Relaxed structures: Sc2Ge3Te6

Biaxial strain was applied to Sc2Ge3Te6 in the (0001) plane. Positive strain is tensile. Indices refer to the conventional cell of the ordered crystal (R3m). The atoms and the rest of the lattice relaxed, so that the only stress is the imposed one.

Sc2Ge3Te6 (R3m), relaxed in rev-vdW-DF2 (Quantum ESPRESSO):
{"group": "R3m", "cell": {"a": 4.087, "c": 64.879}, "sites": [["Ge", "3a", 0, 0, 0.2719], ["Ge", "3a", 0, 0, 0.4541], ["Ge", "3a", 0, 0, 0.5462], ["Sc", "3a", 0, 0, 0.0012], ["Sc", "3a", 0, 0, 0.7241], ["Te", "3a", 0, 0, 0.0825], ["Te", "3a", 0, 0, 0.1902], ["Te", "3a", 0, 0, 0.3625], ["Te", "3a", 0, 0, 0.6426], ["Te", "3a", 0, 0, 0.8104], ["Te", "3a", 0, 0, 0.9153]]}

Sc2Ge3Te6 (R3m), relaxed in LDA (CP2K):
{"group": "R3m", "cell": {"a": 4.02, "c": 63.217}, "sites": [["Ge", "3a", 0, 0, 0.2723], ["Ge", "3a", 0, 0, 0.4536], ["Ge", "3a", 0, 0, 0.5467], ["Sc", "3a", 0, 0, 0.0012], ["Sc", "3a", 0, 0, 0.724], ["Te", "3a", 0, 0, 0.083], ["Te", "3a", 0, 0, 0.1903], ["Te", "3a", 0, 0, 0.3625], ["Te", "3a", 0, 0, 0.642], ["Te", "3a", 0, 0, 0.8102], ["Te", "3a", 0, 0, 0.9152]]}

Sc2Ge3Te6 (R3m), -1% biaxial strain in the (0001) plane, relaxed in rev-vdW-DF2 (Quantum ESPRESSO):
{"group": "R3m", "cell": {"a": 4.046, "c": 65.576}, "sites": [["Ge", "3a", 0, 0, 0.4536], ["Ge", "3a", 0, 0, 0.5463], ["Ge", "3a", 0, 0, 0.7279], ["Sc", "3a", 0, 0, 0.276], ["Sc", "3a", 0, 0, 0.9988], ["Te", "3a", 0, 0, 0.0845], ["Te", "3a", 0, 0, 0.19], ["Te", "3a", 0, 0, 0.3573], ["Te", "3a", 0, 0, 0.6375], ["Te", "3a", 0, 0, 0.8096], ["Te", "3a", 0, 0, 0.9176]]}

Sc2Ge3Te6 (R3m), -1% biaxial strain in the (0001) plane, relaxed in LDA (CP2K):
{"group": "R3m", "cell": {"a": 3.98, "c": 63.865}, "sites": [["Ge", "3a", 0, 0, 0.4532], ["Ge", "3a", 0, 0, 0.5467], ["Ge", "3a", 0, 0, 0.7275], ["Sc", "3a", 0, 0, 0.2761], ["Sc", "3a", 0, 0, 0.9988], ["Te", "3a", 0, 0, 0.0845], ["Te", "3a", 0, 0, 0.1901], ["Te", "3a", 0, 0, 0.358], ["Te", "3a", 0, 0, 0.6375], ["Te", "3a", 0, 0, 0.8095], ["Te", "3a", 0, 0, 0.917]]}

Sc2Ge3Te6 (R3m), +1% biaxial strain in the (0001) plane, relaxed in rev-vdW-DF2 (Quantum ESPRESSO):
{"group": "R3m", "cell": {"a": 4.128, "c": 64.243}, "sites": [["Ge", "3a", 0, 0, 0.4539], ["Ge", "3a", 0, 0, 0.5456], ["Ge", "3a", 0, 0, 0.7283], ["Sc", "3a", 0, 0, 0.2758], ["Sc", "3a", 0, 0, 0.9989], ["Te", "3a", 0, 0, 0.0849], ["Te", "3a", 0, 0, 0.1894], ["Te", "3a", 0, 0, 0.3574], ["Te", "3a", 0, 0, 0.6374], ["Te", "3a", 0, 0, 0.8099], ["Te", "3a", 0, 0, 0.9175]]}

Sc2Ge3Te6 (R3m), +1% biaxial strain in the (0001) plane, relaxed in LDA (CP2K):
{"group": "R3m", "cell": {"a": 4.06, "c": 62.591}, "sites": [["Ge", "3a", 0, 0, 0.2721], ["Ge", "3a", 0, 0, 0.4538], ["Ge", "3a", 0, 0, 0.5465], ["Sc", "3a", 0, 0, 0.0012], ["Sc", "3a", 0, 0, 0.7241], ["Te", "3a", 0, 0, 0.0831], ["Te", "3a", 0, 0, 0.1902], ["Te", "3a", 0, 0, 0.3626], ["Te", "3a", 0, 0, 0.642], ["Te", "3a", 0, 0, 0.8104], ["Te", "3a", 0, 0, 0.9151]]}

Sc2Ge3Te6 (R3m), +2% biaxial strain in the (0001) plane, relaxed in rev-vdW-DF2 (Quantum ESPRESSO):
{"group": "R3m", "cell": {"a": 4.169, "c": 63.605}, "sites": [["Ge", "3a", 0, 0, 0.4541], ["Ge", "3a", 0, 0, 0.5455], ["Ge", "3a", 0, 0, 0.7284], ["Sc", "3a", 0, 0, 0.2757], ["Sc", "3a", 0, 0, 0.9989], ["Te", "3a", 0, 0, 0.0849], ["Te", "3a", 0, 0, 0.1893], ["Te", "3a", 0, 0, 0.3574], ["Te", "3a", 0, 0, 0.6374], ["Te", "3a", 0, 0, 0.81], ["Te", "3a", 0, 0, 0.9175]]}

Sc2Ge3Te6 (R3m), +2% biaxial strain in the (0001) plane, relaxed in LDA (CP2K):
{"group": "R3m", "cell": {"a": 4.1, "c": 61.992}, "sites": [["Ge", "3a", 0, 0, 0.4536], ["Ge", "3a", 0, 0, 0.5459], ["Ge", "3a", 0, 0, 0.7281], ["Sc", "3a", 0, 0, 0.2759], ["Sc", "3a", 0, 0, 0.9988], ["Te", "3a", 0, 0, 0.0851], ["Te", "3a", 0, 0, 0.1893], ["Te", "3a", 0, 0, 0.358], ["Te", "3a", 0, 0, 0.6374], ["Te", "3a", 0, 0, 0.8099], ["Te", "3a", 0, 0, 0.9169]]}

Sc2Ge3Te6 (R3m), +2% biaxial strain in the (0001) plane, other dimensions held, relaxed in rev-vdW-DF2 (Quantum ESPRESSO):
{"group": "R3m", "cell": {"a": 4.169, "c": 64.879}, "sites": [["Ge", "3a", 0, 0, 0.4538], ["Ge", "3a", 0, 0, 0.5458], ["Ge", "3a", 0, 0, 0.7283], ["Sc", "3a", 0, 0, 0.2761], ["Sc", "3a", 0, 0, 0.9988], ["Te", "3a", 0, 0, 0.0844], ["Te", "3a", 0, 0, 0.1899], ["Te", "3a", 0, 0, 0.3568], ["Te", "3a", 0, 0, 0.6375], ["Te", "3a", 0, 0, 0.8094], ["Te", "3a", 0, 0, 0.9183]]}

Sc2Ge3Te6 (R3m), +2% biaxial strain in the (0001) plane, other dimensions held, relaxed in LDA (CP2K):
{"group": "R3m", "cell": {"a": 4.1, "c": 63.237}, "sites": [["Ge", "3a", 0, 0, 0.4533], ["Ge", "3a", 0, 0, 0.5463], ["Ge", "3a", 0, 0, 0.7279], ["Sc", "3a", 0, 0, 0.2762], ["Sc", "3a", 0, 0, 0.9988], ["Te", "3a", 0, 0, 0.0845], ["Te", "3a", 0, 0, 0.1901], ["Te", "3a", 0, 0, 0.3574], ["Te", "3a", 0, 0, 0.6376], ["Te", "3a", 0, 0, 0.8092], ["Te", "3a", 0, 0, 0.9178]]}
